Crystal record: La4NiCu2Bi8 (I-42m)

The starting structure is that of La4Cu3Sb8 (I-42m), with the Cu on one of its sites replaced by Ni, and Sb replaced by Bi.

VASP relaxed the atoms and the lattice in PBE, with PBE PAW potentials (Ni_pv, Cu, La, Bi), a 520 eV cutoff, Gaussian smearing of 0.1 eV and 4×4×4 k-points along the computed cell's own vectors. The spins are collinear and spin–orbit coupling is left out, so no moment has an orbital part. An atom's moment is the part within a sphere round it, so the atoms' moments needn't add up to the cell's.

Computing times, on virtual CPUs of a shared Intel Xeon server
Method | k-points | Work | Runs | Total CPU time
PBE (VASP) | 4×4×4 | 1 cell of 15 atoms, relaxed | 2 | 74 min
A total includes any relaxation, mostly from another method's geometry, and further runs for band edges, spin states, other properties or references, whose cells and meshes can differ.

The PBE formation energy is against the pure elements, each relaxed by the same method, and has no fitted corrections. In a test on known compounds, such values lay typically 0.05 eV per atom from measured enthalpies, and over 0.18 in one case of ten. It doesn't show whether the crystal is stable against other compounds.

The crystal is tetragonal, I-42m (No. 121), with a = 6.563 Å, c = 19.812 Å. These and the sites are of the conventional cell, and the computed one has 15 atoms.

Element | Site | Position | Spin moment in PBE (μB)
Ni | 2b | 0, 0, 1/2 | 0.00
Cu | 4c | 0, 1/2, 0 | 0.00
La | 8i | 0.2518, 0.2518, 0.1150 | 0.00
Bi | 8i | 0.2489, 0.2489, 0.4272 | 0.00
Bi | 4e | 0, 0, 1/4 | 0.00
Bi | 4d | 0, 1/2, 1/4 | 0.00

Net spin moment of the 15-atom cell: PBE gives 0.00 μB
Formation energy: PBE gives −0.587 eV/atom
Volume: PBE gives 28.44 Å³ per atom

In PBE the state given has no atom with a moment of 0.1 μB or more, and no gap or one of under 0.1 eV. Its spins started with sizes of 1.5 μB on Ni. The crystal was relaxed from a start with parallel spins. No antiparallel start was tried, and one might keep its moments. The relaxation kept the symmetry of the atoms and their starting spins. Any distortions of under 0.02 Å were then averaged out.